Relaxed structures: Pd4Au3Ag2Sn3

Biaxial strain was applied to Pd4Au3Ag2Sn3 in the (11-20) plane. Positive strain is tensile. Indices refer to the conventional cell of the ordered crystal (P-3m1). The atoms and the rest of the lattice relaxed, so that the only stress is the imposed one.

Pd4Au3Ag2Sn3 (P-3m1), -2.4% biaxial strain in the (11-20) plane, relaxed in r2SCAN (VASP):
{"group": "C2/m", "cell": {"a": 7.826, "b": 4.768, "c": 11.146, "beta": 90.0}, "sites": [["Ag", "4i", 0.1639, 0.5, 0.9274], ["Au", "2a", 0, 0, 0], ["Au", "4i", 0.1653, 0.5, 0.6737], ["Pd", "4i", 0.0018, 0, 0.749], ["Pd", "4i", 0.1682, 0.5, 0.4275], ["Sn", "2c", 0, 0, 0.5], ["Sn", "4i", 0.1646, 0.5, 0.1866]]}

Pd4Au3Ag2Sn3 (P-3m1), -2.4% biaxial strain in the (11-20) plane, relaxed in PBEsol (VASP):
{"group": "C2/m", "cell": {"a": 7.759, "b": 4.721, "c": 11.007, "beta": 90.0}, "sites": [["Ag", "4i", 0.1643, 0.5, 0.9257], ["Au", "2a", 0, 0, 0], ["Au", "4i", 0.1656, 0.5, 0.6724], ["Pd", "4i", 0.0016, 0, 0.7487], ["Pd", "4i", 0.168, 0.5, 0.4258], ["Sn", "2c", 0, 0, 0.5], ["Sn", "4i", 0.1651, 0.5, 0.1837]]}

Pd4Au3Ag2Sn3 (P-3m1), -1.2% biaxial strain in the (11-20) plane, relaxed in r2SCAN (VASP):
{"group": "C2/m", "cell": {"a": 7.922, "b": 4.697, "c": 11.283, "beta": 90.0}, "sites": [["Ag", "4i", 0.1651, 0.5, 0.9263], ["Au", "2a", 0, 0, 0], ["Au", "4i", 0.1658, 0.5, 0.6727], ["Pd", "4i", 0.0007, 0, 0.7499], ["Pd", "4i", 0.1676, 0.5, 0.4273], ["Sn", "2c", 0, 0, 0.5], ["Sn", "4i", 0.1657, 0.5, 0.187]]}

Pd4Au3Ag2Sn3 (P-3m1), -1.2% biaxial strain in the (11-20) plane, relaxed in PBEsol (VASP):
{"group": "C2/m", "cell": {"a": 7.854, "b": 4.654, "c": 11.142, "beta": 90.0}, "sites": [["Ag", "4i", 0.1653, 0.5, 0.9248], ["Au", "2a", 0, 0, 0], ["Au", "4i", 0.166, 0.5, 0.6715], ["Pd", "4i", 0.0005, 0, 0.7494], ["Pd", "4i", 0.1675, 0.5, 0.4256], ["Sn", "2c", 0, 0, 0.5], ["Sn", "4i", 0.166, 0.5, 0.184]]}

Pd4Au3Ag2Sn3 (P-3m1), +1.2% biaxial strain in the (11-20) plane, relaxed in r2SCAN (VASP):
{"group": "C2/m", "cell": {"a": 8.115, "b": 4.563, "c": 11.557, "beta": 90.0}, "sites": [["Ag", "4i", 0.1683, 0.5, 0.9243], ["Au", "2a", 0, 0, 0], ["Au", "4i", 0.1673, 0.5, 0.6708], ["Pd", "4i", 0.0006, 0, 0.2478], ["Pd", "4i", 0.1658, 0.5, 0.4275], ["Sn", "2c", 0, 0, 0.5], ["Sn", "4i", 0.168, 0.5, 0.1892]]}

Pd4Au3Ag2Sn3 (P-3m1), +1.2% biaxial strain in the (11-20) plane, relaxed in PBEsol (VASP):
{"group": "C2/m", "cell": {"a": 8.045, "b": 4.524, "c": 11.413, "beta": 90.0}, "sites": [["Ag", "4i", 0.1681, 0.5, 0.923], ["Au", "2a", 0, 0, 0], ["Au", "4i", 0.1673, 0.5, 0.6698], ["Pd", "4i", 0.0004, 0, 0.249], ["Pd", "4i", 0.1659, 0.5, 0.4258], ["Sn", "2c", 0, 0, 0.5], ["Sn", "4i", 0.1675, 0.5, 0.1857]]}

Pd4Au3Ag2Sn3 (P-3m1), +2.4% biaxial strain in the (11-20) plane, relaxed in r2SCAN (VASP):
{"group": "C2/m", "cell": {"a": 8.211, "b": 4.498, "c": 11.694, "beta": 90.0}, "sites": [["Ag", "4i", 0.1703, 0.5, 0.9235], ["Au", "2a", 0, 0, 0], ["Au", "4i", 0.1674, 0.5, 0.6701], ["Pd", "4i", 0.0011, 0, 0.2452], ["Pd", "4i", 0.1651, 0.5, 0.428], ["Sn", "2c", 0, 0, 0.5], ["Sn", "4i", 0.1702, 0.5, 0.1912]]}

Pd4Au3Ag2Sn3 (P-3m1), +2.4% biaxial strain in the (11-20) plane, relaxed in PBEsol (VASP):
{"group": "C2/m", "cell": {"a": 8.141, "b": 4.462, "c": 11.548, "beta": 90.0}, "sites": [["Ag", "4i", 0.1697, 0.5, 0.9223], ["Au", "2a", 0, 0, 0], ["Au", "4i", 0.1678, 0.5, 0.6692], ["Pd", "4i", 0.0005, 0, 0.2477], ["Pd", "4i", 0.1651, 0.5, 0.4263], ["Sn", "2c", 0, 0, 0.5], ["Sn", "4i", 0.1688, 0.5, 0.1873]]}

Pd4Au3Ag2Sn3 (P-3m1), +2.4% biaxial strain in the (11-20) plane, other dimensions held, relaxed in r2SCAN (VASP):
{"group": "C2/m", "cell": {"a": 8.211, "b": 4.63, "c": 11.694, "beta": 90.0}, "sites": [["Ag", "4i", 0.1682, 0.5, 0.9258], ["Au", "2a", 0, 0, 0], ["Au", "4i", 0.166, 0.5, 0.6719], ["Pd", "4i", 0.0022, 0, 0.2491], ["Pd", "4i", 0.1666, 0.5, 0.4297], ["Sn", "2c", 0, 0, 0.5], ["Sn", "4i", 0.1694, 0.5, 0.1929]]}

Pd4Au3Ag2Sn3 (P-3m1), +2.4% biaxial strain in the (11-20) plane, other dimensions held, relaxed in PBEsol (VASP):
{"group": "C2/m", "cell": {"a": 8.141, "b": 4.59, "c": 11.548, "beta": 90.0}, "sites": [["Ag", "4i", 0.1682, 0.5, 0.924], ["Au", "2a", 0, 0, 0], ["Au", "4i", 0.1672, 0.5, 0.6705], ["Pd", "4i", 0.0005, 0, 0.25], ["Pd", "4i", 0.1662, 0.5, 0.4276], ["Sn", "2c", 0, 0, 0.5], ["Sn", "4i", 0.1677, 0.5, 0.1886]]}
